Crystal record: Pr7Co4Pb13 (P4/m)

The starting structure is that of Ca7Ni4Sn13 (P4/m), with Ca replaced by Pr, Ni replaced by Co, and Sn replaced by Pb.

Method
VASP relaxed the atoms and the lattice in PBE, with PBE PAW potentials (Co, Pr_3, Pb_d), a 520 eV cutoff, Gaussian smearing of 0.1 eV and 2×2×6 k-points along the computed cell's own vectors. The spins are collinear and spin–orbit coupling is left out, so no moment has an orbital part. An atom's moment is the part within a sphere round it, so the atoms' moments needn't add up to the cell's.

Computing times, on virtual CPUs of a shared Intel Xeon server
Method | k-points | Work | Runs | Total CPU time
PBE (VASP) | 2×2×6 | 1 cell of 24 atoms, relaxed | 4 | 8.1 h
A total includes any relaxation, mostly from another method's geometry, and further runs for band edges, spin states, other properties or references, whose cells and meshes can differ.

The 4f electrons of Pr are frozen in the core, as in Pr³⁺, so no computed moment includes theirs. By Hund's rules the free ion has 3.2 μB, from spin and orbit together, and a crystal's field can lower that. The PBE formation energy is against the pure elements, each relaxed by the same method, and has no fitted corrections. In a test on known compounds, such values lay typically 0.05 eV per atom from measured enthalpies, and over 0.18 in one case of ten. It doesn't show whether the crystal is stable against other compounds.

Structure
The crystal is tetragonal, P4/m (No. 83), with a = 11.772 Å, c = 4.661 Å. These and the sites are of the conventional cell, and the computed one has 24 atoms.

Element | Site | Position | Spin moment in PBE, without the 4f electrons of Pr (μB)
Co | 4k | 0.2300, 0.3741, 1/2 | 0.01
Pr | 4j | 0.1815, 0.1643, 0 | 0.00
Pr | 1d | 1/2, 1/2, 1/2 | 0.00
Pr | 2e | 0, 1/2, 0 | 0.00
Pb | 4k | 0.0274, 0.2854, 1/2 | 0.00
Pb | 4k | 0.3960, 0.2123, 1/2 | 0.00
Pb | 4j | 0.3083, 0.4205, 0 | 0.00
Pb | 1b | 0, 0, 1/2 | 0.00

Results
Property | Method and value
Net spin moment of the 24-atom cell, without the 4f electrons of Pr | PBE gives 0.05 μB
Formation energy | PBE gives −0.282 eV/atom
Volume | PBE gives 26.91 Å³ per atom

In PBE the state given has no atom with a moment of 0.1 μB or more, and no gap or one of under 0.1 eV. Its spins started with sizes of 2.5 μB on Co. The crystal was first relaxed from a start with parallel spins, and two other patterns of signs were then tried at that geometry. Both ended with much the same moments as the first. An order that wasn't tried may lie lower. The relaxation kept the symmetry of the atoms and their starting spins. Any distortions of under 0.02 Å were then averaged out.